Relaxed structures: Zr10AlPb6Sn

A uniaxial stress strained Zr10AlPb6Sn along [11-20]. Positive strain is tensile. The atoms and the rest of the lattice relaxed, so that the only stress is the imposed one.

Zr10AlPb6Sn (P-31m), relaxed in PBEsol (VASP):
{"group": "P-31m", "cell": {"a": 8.794, "c": 5.917}, "sites": [["Al", "1b", 0, 0, 0.5], ["Pb", "6k", 0, 0.3857, 0.2467], ["Sn", "1a", 0, 0, 0], ["Zr", "2c", "1/3", "2/3", 0], ["Zr", "2d", "1/3", "2/3", 0.5], ["Zr", "6k", 0, 0.2738, 0.7403]]}

Zr10AlPb6Sn (P-31m), +0.75% uniaxial strain along [11-20], relaxed in r2SCAN (VASP):
{"group": "C2/m", "cell": {"a": 8.946, "b": 15.341, "c": 5.971, "beta": 90.01}, "sites": [["Al", "2c", 0, 0, 0.5], ["Pb", "4i", 0.1129, 0.5, 0.7532], ["Pb", "8j", 0.1935, 0.1934, 0.7531], ["Sn", "2a", 0, 0, 0], ["Zr", "4g", 0, 0.333, 0], ["Zr", "4h", 0, 0.3331, 0.5], ["Zr", "4i", 0.2275, 0.5, 0.2602], ["Zr", "8j", 0.1362, 0.136, 0.2602]]}

Zr10AlPb6Sn (P-31m), +0.75% uniaxial strain along [11-20], relaxed in PBEsol (VASP):
{"group": "C2/m", "cell": {"a": 8.86, "b": 15.196, "c": 5.91, "beta": 90.01}, "sites": [["Al", "2c", 0, 0, 0.5], ["Pb", "4i", 0.114, 0.5, 0.7533], ["Pb", "8j", 0.1929, 0.1928, 0.7533], ["Sn", "2a", 0, 0, 0], ["Zr", "4g", 0, 0.333, 0], ["Zr", "4h", 0, 0.3331, 0.5], ["Zr", "4i", 0.226, 0.5, 0.2596], ["Zr", "8j", 0.1369, 0.1368, 0.2596]]}

Zr10AlPb6Sn (P-31m), +1.5% uniaxial strain along [11-20], relaxed in r2SCAN (VASP):
{"group": "C2/m", "cell": {"a": 9.012, "b": 15.306, "c": 5.964, "beta": 90.03}, "sites": [["Al", "2c", 0, 0, 0.5], ["Pb", "4i", 0.1126, 0.5, 0.7533], ["Pb", "8j", 0.1936, 0.1934, 0.753], ["Sn", "2a", 0, 0, 0], ["Zr", "4g", 0, 0.3326, 0], ["Zr", "4h", 0, 0.3329, 0.5], ["Zr", "4i", 0.2273, 0.5, 0.2602], ["Zr", "8j", 0.1362, 0.1359, 0.2601]]}

Zr10AlPb6Sn (P-31m), +1.5% uniaxial strain along [11-20], relaxed in PBEsol (VASP):
{"group": "C2/m", "cell": {"a": 8.926, "b": 15.162, "c": 5.903, "beta": 90.02}, "sites": [["Al", "2c", 0, 0, 0.5], ["Pb", "4i", 0.1138, 0.5, 0.7533], ["Pb", "8j", 0.1929, 0.1928, 0.7532], ["Sn", "2a", 0, 0, 0], ["Zr", "4g", 0, 0.3327, 0], ["Zr", "4h", 0, 0.3329, 0.5], ["Zr", "4i", 0.2258, 0.5, 0.2595], ["Zr", "8j", 0.1369, 0.1367, 0.2595]]}

Zr10AlPb6Sn (P-31m), +2.25% uniaxial strain along [11-20], relaxed in r2SCAN (VASP):
{"group": "C2/m", "cell": {"a": 9.079, "b": 15.272, "c": 5.958, "beta": 90.04}, "sites": [["Al", "2c", 0, 0, 0.5], ["Pb", "4i", 0.1125, 0.5, 0.7533], ["Pb", "8j", 0.1936, 0.1934, 0.753], ["Sn", "2a", 0, 0, 0], ["Zr", "4g", 0, 0.3323, 0], ["Zr", "4h", 0, 0.3327, 0.5], ["Zr", "4i", 0.227, 0.5, 0.2601], ["Zr", "8j", 0.1361, 0.1358, 0.26]]}

Zr10AlPb6Sn (P-31m), +2.25% uniaxial strain along [11-20], relaxed in PBEsol (VASP):
{"group": "C2/m", "cell": {"a": 8.992, "b": 15.128, "c": 5.896, "beta": 90.03}, "sites": [["Al", "2c", 0, 0, 0.5], ["Pb", "4i", 0.1136, 0.5, 0.7534], ["Pb", "8j", 0.193, 0.1928, 0.7532], ["Sn", "2a", 0, 0, 0], ["Zr", "4g", 0, 0.3324, 0], ["Zr", "4h", 0, 0.3328, 0.5], ["Zr", "4i", 0.2256, 0.5, 0.2593], ["Zr", "8j", 0.1368, 0.1366, 0.2594]]}

Zr10AlPb6Sn (P-31m), +2.25% uniaxial strain along [11-20], other dimensions held, relaxed in r2SCAN (VASP):
{"group": "C2/m", "cell": {"a": 9.079, "b": 15.379, "c": 5.978, "beta": 90.0}, "sites": [["Al", "2c", 0, 0, 0.5], ["Pb", "4i", 0.1123, 0.5, 0.2468], ["Pb", "8j", 0.1937, 0.1935, 0.2471], ["Sn", "2a", 0, 0, 0], ["Zr", "4g", 0, 0.3325, 0], ["Zr", "4h", 0, 0.3329, 0.5], ["Zr", "4i", 0.2275, 0.5, 0.7399], ["Zr", "8j", 0.136, 0.1358, 0.74]]}

Zr10AlPb6Sn (P-31m), +2.25% uniaxial strain along [11-20], other dimensions held, relaxed in PBEsol (VASP):
{"group": "C2/m", "cell": {"a": 8.992, "b": 15.231, "c": 5.917, "beta": 90.0}, "sites": [["Al", "2c", 0, 0, 0.5], ["Pb", "4i", 0.1134, 0.5, 0.2468], ["Pb", "8j", 0.1931, 0.1929, 0.2469], ["Sn", "2a", 0, 0, 0], ["Zr", "4g", 0, 0.3326, 0], ["Zr", "4h", 0, 0.3329, 0.5], ["Zr", "4i", 0.226, 0.5, 0.7407], ["Zr", "8j", 0.1367, 0.1365, 0.7406]]}
